Crystal record: MnFe7 (I4/mmm)

The starting structure is a calculated one from the Alexandria database (agm005548140).

How was it computed?
VASP relaxed the cell in PBEsol, with PBE PAW potentials (Mn_pv, Fe), a 500 eV cutoff, Gaussian smearing of 0.1 eV. That geometry also served for BEEF-vdW (VASP). A copy was also relaxed with the machine-learned potential PET-OMat-S.

Computing times, on virtual CPUs of a shared AMD EPYC server
Method | k-points | One run
PBEsol (VASP) | 9×9×9 | not given
BEEF-vdW (VASP) | 9×9×9 | not given
PET-OMat-S | n/a | under 1 s on 1 CPU
PBEsol+DMFT (w2dynamics) | 10×10×10 | 11 min on 16 CPUs
One run is the wall time to compute the 8-atom cell from scratch, at fixed geometry with those k-points, plus any analysis of its bands, orbitals and charges, which differs between methods. DMFT's k-points and times are for primitive cells, which can have fewer atoms, and one run covers its bands and all the iterations of its loop.

The formation energy's elemental references include antiferromagnetic fcc Mn. BEEF-vdW is a GGA with nonlocal correlation for dispersion forces, fitted with surface chemistry in mind. The density of states is a broadened average over interpolated bands, and can be 20% or more from the value at the Fermi level itself. The spins were started parallel, and another order may lie lower. The k-mesh alone can make changes of about 3% in the density of states, so its trend here is hardly resolved.

Where are the atoms?
{"space_group": "I4/mmm (No. 139)", "abc_angstrom": [3.941, 3.941, 11.116], "angles": [90, 90, 90], "sites": [["Mn", "2a", 0, 0, 0], ["Fe", "2b", 0, 0, 0.5], ["Fe", "4e", 0, 0, 0.2496], ["Fe", "8g", 0, 0.5, 0.1238]]}

What does the calculation predict?
Formation energy (eV/atom): PBEsol gives 0.029, PET-OMat-S gives 0.027
Spin moment per atom (μB): PBEsol gives 1.95, BEEF-vdW gives 1.99
Volume per atom (Å³): PBEsol gives 10.79, PET-OMat-S gives 11.30
Bulk modulus (GPa): PET-OMat-S gives 147
Density of states at E_F (states/eV per atom): PBEsol gives 0.99, BEEF-vdW gives 0.85

It has no band gap in PBEsol, and the states at the Fermi level are mainly Fe d and Mn d. Dynamical mean-field theory (PBEsol+DMFT in w2dynamics; U = 6.6 eV and J = 0.82 eV on Fe d; U = 6 eV and J = 0.76 eV on Mn d) describes the paramagnet at 600 K. Such results depend on U and J. The paramagnet is a bad metal, in which d electrons of Fe scatter too strongly to form quasiparticles, so it has no mass enhancement. It has unscreened d moments of up to 1.8 μB.

What is known of its stability?
At 0 K, PET-OMat-S finds no imaginary vibration in a supercell of 64 atoms. In PBEsol it is unstable against its elements.